Relaxed structures: Mg2GeSiN4

One point defect at a time was put into Mg2GeSiN4: Mg vacancy (site 2 of 2); Mg-on-Ge antisite. The perfect cell has 32 atoms. Its lattice was held, and the atoms relaxed.

A neutral Mg vacancy (site 2 of 2) in Mg2GeSiN4 (Pc), 32-atom cell, spin-polarized, relaxed in PBE (VASP):
31
Lattice="5.1263 5.4286 0.0067 -5.1263 5.4286 -0.0067 -5.1179 0 6.566" pbc="T T T"
N -0.697 4.376 0.644
N -0.689 9.797 0.623
Mg -0.029 0.94 0.77
Ge 2.571 4.412 0.819
Ge -2.551 4.475 0.838
Mg -0.055 6.344 0.806
N 2.075 6.24 1.026
N -3.137 6.198 1.19
N -3.052 3.422 2.321
Si -2.539 1.75 2.425
N -3.047 8.867 2.351
Mg -5.158 3.601 2.454
Mg -0.025 3.601 2.477
Si -2.54 7.192 2.488
N -0.799 1.668 2.583
N -0.801 7.104 2.586
N -3.309 0.996 3.783
N -3.251 6.447 3.905
Mg -2.582 4.437 4.097
Ge -5.131 6.379 4.091
Ge -0.014 6.419 4.128
Mg -2.579 9.972 4.113
N -5.618 4.576 4.28
N -0.479 4.587 4.298
N -5.664 2.008 5.612
N -5.352 7.414 5.619
Si -5.134 3.69 5.741
Si -5.091 9.14 5.737
Mg -2.683 7.266 5.764
N -3.412 3.874 5.858
N -3.345 9.253 5.878

A neutral Mg-on-Ge antisite in Mg2GeSiN4 (Pc), 32-atom cell, spin-polarized, relaxed in PBE (VASP):
32
Lattice="5.1263 5.4286 0.0067 -5.1263 5.4286 -0.0067 -5.1179 0 6.566" pbc="T T T"
N -0.686 4.363 0.62
N -0.544 9.798 0.645
Mg -0.052 0.932 0.804
Ge -2.557 4.469 0.818
Mg 2.523 4.489 0.847
Mg -0.029 6.341 0.797
N -3.045 6.278 1.005
N 2.052 6.459 1.012
N -3.04 3.492 2.358
Si -2.565 1.79 2.464
Mg -5.185 3.576 2.478
Mg -0.038 3.589 2.456
Si -2.553 7.128 2.476
N -3.089 8.765 2.464
N -0.813 1.665 2.594
N -0.801 7.048 2.591
N -3.244 1.072 3.917
N -3.26 6.435 3.935
Mg -2.563 4.483 4.115
Ge -5.138 6.381 4.106
Ge 0.02 6.387 4.119
Mg -2.614 9.959 4.072
N -5.657 4.585 4.277
N -0.46 4.569 4.299
N -5.638 1.974 5.605
N -5.595 7.419 5.61
Si -5.129 3.671 5.711
Mg -2.608 7.27 5.749
Si -5.075 9.109 5.741
N -3.419 3.723 5.768
Mg -7.72 7.285 5.751
N -3.324 9.212 5.85
